Relaxed structures: Sr4Bi2O

In Sr4Bi2O, every Bi atom was replaced by P, As or Sb. Each began in the structure of Sr4Bi2O, and the atoms and the lattice relaxed within its symmetry.

Sr4P2O (I4/mmm), unstable to distortion according to a learned potential, relaxed in r2SCAN (VASP):
{"group": "I4/mmm", "cell": {"a": 4.814, "c": 16.0}, "sites": [["O", "2a", 0, 0, 0], ["P", "4e", 0, 0, 0.3648], ["Sr", "4c", 0, 0.5, 0], ["Sr", "4e", 0, 0, 0.175]]}

Sr4P2O (I4/mmm), unstable to distortion according to a learned potential, relaxed in PBEsol (VASP):
{"group": "I4/mmm", "cell": {"a": 4.773, "c": 15.83}, "sites": [["O", "2a", 0, 0, 0], ["P", "4e", 0, 0, 0.3651], ["Sr", "4c", 0, 0.5, 0], ["Sr", "4e", 0, 0, 0.1751]]}

Sr4As2O (I4/mmm), relaxed in r2SCAN (VASP):
{"group": "I4/mmm", "cell": {"a": 4.857, "c": 16.363}, "sites": [["As", "4e", 0, 0, 0.364], ["O", "2a", 0, 0, 0], ["Sr", "4c", 0, 0.5, 0], ["Sr", "4e", 0, 0, 0.1733]]}

Sr4Sb2O (I4/mmm), held on the lattice of Sr4Bi2O, relaxed in r2SCAN (VASP):
{"group": "I4/mmm", "cell": {"a": 5.03, "c": 17.552}, "sites": [["O", "2a", 0, 0, 0], ["Sb", "4e", 0, 0, 0.3626], ["Sr", "4c", 0, 0.5, 0], ["Sr", "4e", 0, 0, 0.1683]]}

Sr4Sb2O (I4/mmm), held on the lattice of Sr4Bi2O, relaxed in PBEsol (VASP):
{"group": "I4/mmm", "cell": {"a": 4.981, "c": 17.362}, "sites": [["O", "2a", 0, 0, 0], ["Sb", "4e", 0, 0, 0.3624], ["Sr", "4c", 0, 0.5, 0], ["Sr", "4e", 0, 0, 0.1681]]}
